Computed properties of Li2InGaSSe3 (P1)

Li2InGaSSe3 was built from Cu2InAlSSe3 (P1) by replacing Cu by Li, then replacing Al by Ga.

HSE06: hybrid DFT (VASP), gave the structure
r2SCAN: meta-GGA DFT (VASP), relaxed for itself
PET-OMat-S: machine-learned potential, relaxed for itself

Computing times, on virtual CPUs of a shared Intel Xeon server
Method | k-points | One run
HSE06 (VASP) | 3×3×3 | not given
r2SCAN (VASP) | 5×5×4 | not given
MS2 (GPAW) | 5×5×4 | 2.8 min on 4 CPUs
TASK (VASP) | 5×5×4 | not given
PBE0 (VASP) | 3×3×3 | not given
PET-OMat-S | n/a | under 1 s on 1 CPU
One run is the wall time to compute the 8-atom cell from scratch, at fixed geometry with those k-points, plus any analysis of its bands, orbitals and charges, which differs between methods. Semilocal runs correct the energies, forces and stresses of HSE06 (VASP) for a coarse k-mesh, and a single run's time leaves them out.

The formation energy's elemental references include the S8 molecule. The HSE06 k-mesh is coarse, which can put its gap about 0.05 eV off.

The crystal is triclinic (P1). Its primitive cell in extended XYZ format, in Å:
8
Lattice="5.8839 0.0053 -0.0033 -0.0111 5.8224 0.015 -2.9195 -2.8761 5.5731" pbc="T T T"
Ga -0.096 -0.076 5.536
S 1.488 1.467 1.27
Li 5.858 5.819 0.014
Li -0.003 2.782 2.654
Se -1.457 1.389 4.189
Se 1.307 -1.498 4.18
Se 4.282 4.207 1.279
In 2.85 -0.032 2.716

Li has 1 S at 2.42 to 2.46 and 3 Se at 2.53 to 2.59 Å; In has 1 S at 2.49 and 3 Se at 2.58 to 2.59 Å; Ga has 1 S at 2.30 and 3 Se at 2.41 to 2.42 Å.

Band gap (eV): HSE06 gives 3.03, r2SCAN gives 2.53
Formation energy (eV/atom): HSE06 gives −1.046, r2SCAN gives −1.088, PET-OMat-S gives −0.921
Volume per atom (Å³): HSE06 gives 23.89, r2SCAN gives 23.87, PET-OMat-S gives 24.57
Bulk modulus (GPa): PET-OMat-S gives 35
Harmonic-mean electron mass (m_e): HSE06 gives 0.267, r2SCAN gives 0.284
Harmonic-mean hole mass (m_e): HSE06 gives 0.55, r2SCAN gives 0.56

In HSE06 the gap is direct; the valence edge is mainly Se p; the conduction edge is mainly In s, Se s and Se p.

At 0 K, PET-OMat-S finds no imaginary vibration in a supercell of 64 atoms.